Relaxed structures: HfV2B6

In HfV2B6, one B atom in 18 was replaced by C, Al or Ga. All runs used one cell of 27 atoms, in which the atoms and the lattice relaxed.

HfV2B6 (P-31m), relaxed in r2SCAN (VASP):
{"group": "P-31m", "cell": {"a": 5.266, "c": 3.202}, "sites": [["B", "6k", 0, 0.3389, 0.5003], ["Hf", "1a", 0, 0, 0], ["V", "2c", "1/3", "2/3", 0]]}

HfV2B6 (P-31m), relaxed in PBEsol (GPAW):
{"group": "P-31m", "cell": {"a": 5.262, "c": 3.183}, "sites": [["B", "6k", 0, 0.3389, 0.5003], ["Hf", "1a", 0, 0, 0], ["V", "2c", "1/3", "2/3", 0]]}

C substituting for B in HfV2B6 (P-31m), 1 in 18, relaxed in r2SCAN (VASP):
27
Lattice="5.2203 0 3.2367 -2.6086 4.5365 3.2343 -2.6086 -4.5365 3.2343" pbc="T T T"
B -0.867 -1.528 1.618
C 1.752 0 1.615
B -0.867 1.528 1.618
V -2.605 -1.514 3.233
Hf 0.016 0 3.241
V -2.605 1.514 3.233
V 2.617 -1.519 3.29
V 2.617 1.519 3.29
B -1.691 -3.037 4.843
B -0.874 -1.548 4.849
B -3.453 0 4.839
B -1.766 0 4.843
B -0.874 1.548 4.849
B -1.691 3.037 4.843
B 1.704 -3.008 4.86
B 0.884 -1.536 4.863
B 1.77 0 4.87
B 3.461 0 4.864
B 0.884 1.536 4.863
B 1.704 3.008 4.86
V -2.603 -1.532 6.417
V -2.603 1.532 6.417
Hf -0.014 0 6.474
B 0.882 -1.536 8.082
B -1.839 0 8.084
B 0.882 1.536 8.082
Hf 0.001 0 9.696

C substituting for B in HfV2B6 (P-31m), 1 in 18, relaxed in PBEsol (GPAW):
27
Lattice="5.2187 0 3.2101 -2.6085 4.5338 3.2088 -2.6085 -4.5338 3.2088" pbc="T T T"
B -0.868 -1.529 1.606
C 1.754 0 1.602
B -0.868 1.529 1.606
V -2.605 -1.514 3.208
V 2.613 -1.514 3.248
Hf 0.016 0 3.213
V -2.605 1.514 3.208
V 2.613 1.514 3.248
B -1.692 -3.035 4.807
B 1.706 -3.005 4.82
B -0.876 -1.547 4.811
B 0.884 -1.535 4.823
B -3.453 0 4.8
B -1.767 0 4.805
B 1.77 0 4.832
B 3.459 0 4.823
B -0.876 1.547 4.811
B 0.884 1.535 4.823
B -1.692 3.035 4.807
B 1.706 3.005 4.82
V -2.606 -1.524 6.38
Hf -0.014 0 6.422
V -2.606 1.524 6.38
B 0.882 -1.536 8.017
B -1.836 0 8.02
B 0.882 1.536 8.017
Hf 0.002 0 9.62

Al substituting for B in HfV2B6 (P-31m), 1 in 18, relaxed in r2SCAN (VASP):
27
Lattice="5.3899 0 3.224 -2.6978 4.627 3.2286 -2.6978 -4.627 3.2286" pbc="T T T"
B -0.957 -1.572 1.615
Al 1.874 0 1.643
B -0.957 1.572 1.615
Hf 5.357 0 3.218
Hf -0.075 0 3.253
B 1.812 -3.046 4.838
B -1.913 -2.931 4.834
B -0.92 -1.558 4.849
B 0.91 -1.573 4.826
B -1.83 0 4.846
B 1.816 0 4.804
B 3.542 0 4.838
B -0.92 1.558 4.849
B 0.91 1.573 4.826
B -1.913 2.931 4.834
B 1.812 3.046 4.838
B -3.567 0 4.865
V -2.67 -1.574 6.395
V 2.68 -1.53 6.441
Hf 0.034 0 6.436
V 2.68 1.53 6.441
V -2.67 1.574 6.395
V 0.035 -3.017 6.535
V 0.035 3.017 6.535
B -1.612 0 8.042
B 0.91 -1.563 8.075
B 0.91 1.563 8.075

Al substituting for B in HfV2B6 (P-31m), 1 in 18, relaxed in PBEsol (GPAW):
27
Lattice="5.3843 0 3.206 -2.6954 4.6225 3.2113 -2.6954 -4.6225 3.2113" pbc="T T T"
B -0.958 -1.57 1.607
Al 1.872 0 1.639
B -0.958 1.57 1.607
Hf -0.078 0 3.235
Hf 5.349 0 3.202
B 1.81 -3.042 4.811
B -1.914 -2.927 4.804
B -0.918 -1.558 4.824
B 0.908 -1.572 4.798
B -3.563 0 4.842
B -1.83 0 4.822
B 1.814 0 4.772
B 3.537 0 4.812
B -0.918 1.558 4.824
B 0.908 1.572 4.798
B -1.914 2.927 4.804
B 1.81 3.042 4.811
V -2.666 -1.574 6.362
V 2.675 -1.528 6.405
Hf 0.036 0 6.399
V 2.675 1.528 6.405
V -2.666 1.574 6.362
V 0.037 -3.01 6.499
V 0.037 3.01 6.499
B 0.909 -1.56 8.034
B -1.611 0 7.992
B 0.909 1.56 8.034

Ga substituting for B in HfV2B6 (P-31m), 1 in 18, relaxed in r2SCAN (VASP):
27
Lattice="5.3781 0 3.2358 -2.6922 4.623 3.241 -2.6922 -4.623 3.241" pbc="T T T"
B -0.95 -1.57 1.621
Ga 1.866 0 1.648
B -0.95 1.57 1.621
Hf 5.34 0 3.225
V 2.727 -1.611 3.337
Hf -0.073 0 3.269
V 2.727 1.611 3.337
B -1.905 -2.928 4.843
B 0.906 -1.572 4.845
B 1.811 0 4.834
B 0.906 1.572 4.845
B -1.905 2.928 4.843
B 1.806 -3.046 4.858
B -0.92 -1.553 4.866
B -3.561 0 4.879
B -1.829 0 4.868
B 3.537 0 4.857
B -0.92 1.553 4.866
B 1.806 3.046 4.858
V -2.661 -1.579 6.4
V -2.661 1.579 6.4
V 2.677 -1.531 6.467
Hf 0.029 0 6.462
V 2.677 1.531 6.467
B 0.909 -1.559 8.11
B -1.624 0 8.066
B 0.909 1.559 8.11

Ga substituting for B in HfV2B6 (P-31m), 1 in 18, relaxed in PBEsol (GPAW):
27
Lattice="5.3815 0 3.2149 -2.6948 4.6219 3.2215 -2.6948 -4.6219 3.2215" pbc="T T T"
B -0.956 -1.569 1.612
Ga 1.871 0 1.648
B -0.956 1.569 1.612
Hf -0.08 0 3.249
Hf 5.342 0 3.208
B 1.808 -3.044 4.826
B -1.92 -2.915 4.81
B -0.92 -1.554 4.838
B 0.906 -1.573 4.812
B -1.831 0 4.841
B 1.811 0 4.794
B 3.536 0 4.825
B -0.92 1.554 4.838
B 0.906 1.573 4.812
B -1.92 2.915 4.81
B 1.808 3.044 4.826
B -3.563 0 4.855
V -2.662 -1.578 6.37
V 2.676 -1.529 6.424
Hf 0.035 0 6.419
V 2.676 1.529 6.424
V -2.662 1.578 6.37
V 0.037 -3.006 6.534
V 0.037 3.006 6.534
B -1.608 0 8.007
B 0.909 -1.557 8.063
B 0.909 1.557 8.063
